Relaxed structures: Pb2ZrTiO6

The crystal structure of Pb2ZrTiO6 at 2.5 GPa was changed from P4/mmm to Fm-3m or P4mm. The composition was held, and the atoms and the lattice relaxed at 2.5 GPa within each structure's symmetry.

Pb2ZrTiO6 (P4/mmm), at 2.5 GPa, relaxed in r2SCAN (VASP):
{"group": "P4/mmm", "cell": {"a": 4.054, "c": 8.026}, "sites": [["O", "2e", 0, 0.5, 0.5], ["O", "2f", 0, 0.5, 0], ["O", "2g", 0, 0, 0.2373], ["Pb", "2h", 0.5, 0.5, 0.2364], ["Ti", "1a", 0, 0, 0], ["Zr", "1b", 0, 0, 0.5]]}

Pb2ZrTiO6 (Fm-3m), at 2.5 GPa, relaxed in r2SCAN (VASP):
{"group": "Fm-3m", "cell": {"a": 8.057}, "sites": [["O", "24e", 0, 0, 0.2424], ["Pb", "8c", 0.25, 0.25, 0.25], ["Ti", "4a", 0, 0, 0], ["Zr", "4b", 0, 0, 0.5]]}

Pb2ZrTiO6 (Fm-3m), at 2.5 GPa, relaxed in PBEsol (GPAW):
{"group": "Fm-3m", "cell": {"a": 8.013}, "sites": [["O", "24e", 0, 0, 0.2428], ["Pb", "8c", 0.25, 0.25, 0.25], ["Ti", "4a", 0, 0, 0], ["Zr", "4b", 0, 0, 0.5]]}

Pb2ZrTiO6 (P4mm), at 2.5 GPa, relaxed in r2SCAN (VASP):
{"group": "P4mm", "cell": {"a": 4.0, "c": 8.361}, "sites": [["O", "1a", 0, 0, 0.2635], ["O", "1a", 0, 0, 0.7908], ["O", "2c", 0, 0.5, 0.0225], ["O", "2c", 0, 0.5, 0.5009], ["Pb", "1b", 0.5, 0.5, 0.3117], ["Pb", "1b", 0.5, 0.5, 0.8421], ["Ti", "1a", 0, 0, 0.0505], ["Zr", "1a", 0, 0, 0.5546]]}

Pb2ZrTiO6 (P4mm), at 2.5 GPa, relaxed in PBEsol (GPAW):
{"group": "P4mm", "cell": {"a": 3.975, "c": 8.3}, "sites": [["O", "1a", 0, 0, 0.2656], ["O", "1a", 0, 0, 0.7907], ["O", "2c", 0, 0.5, 0.0225], ["O", "2c", 0, 0.5, 0.5004], ["Pb", "1b", 0.5, 0.5, 0.3113], ["Pb", "1b", 0.5, 0.5, 0.8412], ["Ti", "1a", 0, 0, 0.0509], ["Zr", "1a", 0, 0, 0.5542]]}
